Relaxed structures: TaNbAl6

In TaNbAl6 at 8 GPa, every Ta atom was replaced by Mo or W. Each began in the structure of TaNbAl6, and the atoms and the lattice relaxed at 8 GPa within its symmetry.

MoNbAl6 (C2/m), at 8 GPa, relaxed in PBEsol (VASP):
{"group": "C2/m", "cell": {"a": 9.083, "b": 3.773, "c": 7.402, "beta": 114.08}, "sites": [["Al", "4i", 0.0015, 0.5, 0.2454], ["Al", "4i", 0.2488, 0, 0.8761], ["Al", "4i", 0.2495, 0.5, 0.6263], ["Mo", "2a", 0, 0, 0], ["Nb", "2c", 0, 0, 0.5]]}

WNbAl6 (C2/m), at 8 GPa, relaxed in PBEsol (VASP):
{"group": "C2/m", "cell": {"a": 9.057, "b": 3.787, "c": 7.417, "beta": 114.19}, "sites": [["Al", "4i", 0.0019, 0.5, 0.2464], ["Al", "4i", 0.2496, 0, 0.8765], ["Al", "4i", 0.2497, 0.5, 0.6265], ["Nb", "2c", 0, 0, 0.5], ["W", "2a", 0, 0, 0]]}
